Crystal record: Rb2PdF3I (Amm2)

Rb2PdF3I was built from Rb2PdF3Cl (Amm2) by replacing Cl by I.

We optimised the atoms and lattice with plane-wave r2SCAN in our DFT code, keeping the symmetry. We then ran the hybrid HSE06 (our DFT code) on the result. For comparison we relaxed it with PBEsol (our DFT code).

Computing times, on virtual CPUs of a shared AMD EPYC server
Method | k-points | One run
r2SCAN (our DFT code) | 7×4×4 | 45 s on 1 CPU
PBEsol (our DFT code) | 7×4×4 | 30 s on 1 CPU
rSCAN (Quantum ESPRESSO) | 7×4×4 | not given
MGGAC (VASP) | 7×4×4 | not given
HSE06 (our DFT code) | 4×2×2 | 33 s on 1 CPU
LC-ωPBE (our DFT code) | 4×2×2 | 74 s on 1 CPU
PBEsol+DMFT (w2dynamics) | 8×6×6 | not given
One run is the wall time to compute the 7-atom cell from scratch, at fixed geometry with those k-points, plus any analysis of its bands, orbitals and charges, which differs between methods. DMFT's k-points and times are for primitive cells, which can have fewer atoms, and one run covers its bands and all the iterations of its loop.

Spin-orbit coupling is left out of the properties listed below, though the crystal holds I. The formation energy's elemental references include the I2 molecule.

data_Rb2PdF3I
_symmetry_space_group_name_H-M 'Amm2'
_symmetry_Int_Tables_number 38
_cell_length_a 3.958
_cell_length_b 10.608
_cell_length_c 7.86
_cell_angle_alpha 90
_cell_angle_beta 90
_cell_angle_gamma 90
loop_
_atom_site_label
_atom_site_fract_x
_atom_site_fract_y
_atom_site_fract_z
F1 0.5 0 0.0169
F2 0.5 0.1864 0.2654
I1 0.5 0 0.6019
Rb1 0 0.3022 0.4788
Pd1 0.5 0 0.2762

Rb has 6 F at 2.87 to 3.00 Å; Pd has 3 F at 1.98 to 2.04 and 1 I at 2.56 Å.

Band gap (eV): r2SCAN gives 0.99, HSE06 gives 2.00, PBEsol gives 0.69
Formation energy (eV/atom): r2SCAN gives −2.093, PBEsol gives −1.891
Volume per atom (Å³): r2SCAN gives 23.57, PBEsol gives 23.06
Bulk modulus (GPa): PBEsol gives 21
Harmonic-mean electron mass (m_e): r2SCAN gives 1.091, PBEsol gives 0.992
Shear modulus (GPa): PBEsol gives 9

In r2SCAN the gap is nearly direct; the valence edge is mainly I p; the conduction edge is mainly Pd d and F p. LC-ωPBE typically makes a semiconductor's gap 4.5 eV too wide. The hybrid LC-ωPBE in our DFT code disagrees on the band gap, giving 7.20 eV. Dynamical mean-field theory (PBEsol+DMFT in w2dynamics; U = 5.2 eV and J = 0.7 eV on Pd d; a static U of 12 eV on F p and 3 eV on I p) describes the paramagnet at 600 K. Such results depend on U and J, and a gap is typically 0.6 eV off. The paramagnet is an insulator, whose states are 35% Pd d just below the gap and 55% just above. It has a gap of about 0.7 eV and no large unscreened d moment.

At 0 K, r2SCAN finds no imaginary vibration at the zone centre.